Relaxed structures: RhPt2Bi4

The outermost plane of Bi on both faces of a (001) film of RhPt2Bi4 was replaced by As, Sn or Sb. The film has 14 atoms in its cell. They relaxed, at the in-plane lattice that an earlier step gave it.

A (001) film of RhPt2Bi4, about 12 Å thick (on the ordered crystal's own axes), relaxed in PBEsol (our DFT code):
14
Lattice="6.8981 0.0067 0 -1.2566 3.9628 0 0 0 24.6159" pbc="T T F"
Bi 2.054 2.832 6.692
Pt -0.163 2.129 7.963
Bi 4.299 1.363 8.694
Rh 2.119 2.853 9.435
Bi 1.039 0.33 9.625
Pt 4.349 3.56 10.817
Bi 2.057 2.833 12.195
Bi 5.719 1.814 12.421
Pt 3.428 1.087 13.799
Bi 1.096 0.347 14.991
Rh 5.658 1.794 15.181
Bi 3.478 3.284 15.921
Pt 1.041 2.511 16.653
Bi 5.723 1.815 17.924

A (001) film of RhPt2Bi4, about 12 Å thick (on the ordered crystal's own axes), relaxed in r2SCAN (VASP):
14
Lattice="6.8981 0.0067 0 -1.2566 3.9628 0 0 0 24.6159" pbc="T T F"
Bi 2.107 2.849 6.612
Pt -0.137 2.137 7.854
Bi 4.321 1.37 8.627
Rh 2.134 2.857 9.388
Bi 1.028 0.326 9.55
Pt 4.362 3.564 10.821
Bi 2.052 2.831 12.17
Bi 5.724 1.815 12.446
Pt 3.415 1.083 13.795
Bi 1.107 0.351 15.065
Rh 5.642 1.789 15.228
Bi 3.455 3.276 15.989
Pt 1.016 2.503 16.762
Bi 5.669 1.798 18.004

A (001) film of RhPt2Bi4, about 12 Å thick (on the ordered crystal's own axes), with As for the outermost Bi, relaxed in PBEsol (our DFT code):
14
Lattice="6.8981 0.0067 0 -1.2566 3.9628 0 0 0 24.232" pbc="T T F"
As 1.925 2.791 6.84
Pt -0.15 2.133 7.831
Bi 4.211 1.335 8.249
Rh 2.118 2.852 9.26
Bi 1.042 0.33 9.517
Pt 4.325 3.552 10.588
Bi 2.086 2.842 12.046
Bi 5.691 1.805 12.186
Pt 3.452 1.095 13.644
Bi 1.093 0.347 14.715
Rh 5.659 1.794 14.972
Bi 3.565 3.311 15.983
Pt 1.028 2.507 16.401
As 5.852 1.856 17.392

A (001) film of RhPt2Bi4, about 12 Å thick (on the ordered crystal's own axes), with As for the outermost Bi, relaxed in r2SCAN (VASP):
14
Lattice="6.8981 0.0067 0 -1.2566 3.9628 0 0 0 24.232" pbc="T T F"
As 2.009 2.818 6.757
Pt -0.105 2.148 7.701
Bi 4.228 1.341 8.092
Rh 2.14 2.859 9.209
Bi 1.03 0.327 9.428
Pt 4.338 3.556 10.607
Bi 2.075 2.838 12.018
Bi 5.702 1.808 12.214
Pt 3.439 1.09 13.625
Bi 1.105 0.35 14.804
Rh 5.637 1.787 15.023
Bi 3.548 3.306 16.14
Pt 0.983 2.492 16.531
As 5.768 1.829 17.475

A (001) film of RhPt2Bi4, about 12 Å thick (on the ordered crystal's own axes), with Sn for the outermost Bi, relaxed in PBEsol (our DFT code):
14
Lattice="6.8981 0.0067 0 -1.2566 3.9628 0 0 0 24.232" pbc="T T F"
Sn 0.845 2.449 6.836
Bi 3.818 1.211 7.75
Pt 6.141 1.947 8.826
Rh 2.075 2.839 9.185
Bi 1.251 0.397 9.928
Pt 4.304 3.546 10.367
Bi 5.511 1.748 12.088
Bi 2.265 2.899 12.144
Pt 3.472 1.101 13.865
Bi 0.884 0.28 14.304
Rh 5.701 1.808 15.047
Pt 1.636 2.699 15.406
Bi 3.959 3.436 16.482
Sn 0.033 2.191 17.396

A (001) film of RhPt2Bi4, about 12 Å thick (on the ordered crystal's own axes), with Sn for the outermost Bi, relaxed in r2SCAN (VASP):
14
Lattice="6.8981 0.0067 0 -1.2566 3.9628 0 0 0 24.232" pbc="T T F"
Sn 0.854 2.451 6.716
Bi 3.823 1.212 7.607
Pt 6.14 1.947 8.703
Rh 2.099 2.846 9.089
Bi 1.244 0.395 9.814
Pt 4.317 3.55 10.381
Bi 5.517 1.75 12.118
Bi 2.259 2.897 12.114
Pt 3.459 1.097 13.851
Bi 0.891 0.282 14.418
Rh 5.677 1.8 15.143
Pt 1.636 2.7 15.529
Bi 3.953 3.434 16.625
Sn 0.024 2.188 17.516

A (001) film of RhPt2Bi4, about 12 Å thick (on the ordered crystal's own axes), with Sb for the outermost Bi, relaxed in PBEsol (our DFT code):
14
Lattice="6.8981 0.0067 0 -1.2566 3.9628 0 0 0 24.232" pbc="T T F"
Sb 2.01 2.818 6.606
Pt -0.156 2.131 7.784
Bi 4.279 1.357 8.432
Rh 2.121 2.853 9.244
Bi 1.039 0.329 9.457
Pt 4.34 3.557 10.615
Bi 2.065 2.835 12.015
Bi 5.712 1.811 12.216
Pt 3.436 1.09 13.617
Bi 1.096 0.348 14.775
Rh 5.656 1.793 14.988
Bi 3.498 3.29 15.8
Pt 1.034 2.509 16.448
Sb 5.766 1.829 17.626

A (001) film of RhPt2Bi4, about 12 Å thick (on the ordered crystal's own axes), with Sb for the outermost Bi, relaxed in r2SCAN (VASP):
14
Lattice="6.8981 0.0067 0 -1.2566 3.9628 0 0 0 24.232" pbc="T T F"
Sb 2.068 2.836 6.528
Pt -0.122 2.142 7.675
Bi 4.298 1.363 8.326
Rh 2.14 2.859 9.194
Bi 1.031 0.327 9.383
Pt 4.353 3.561 10.619
Bi 2.062 2.834 11.992
Bi 5.715 1.812 12.239
Pt 3.424 1.086 13.613
Bi 1.104 0.35 14.849
Rh 5.637 1.787 15.038
Bi 3.479 3.284 15.906
Pt 1 2.498 16.557
Sb 5.709 1.81 17.704
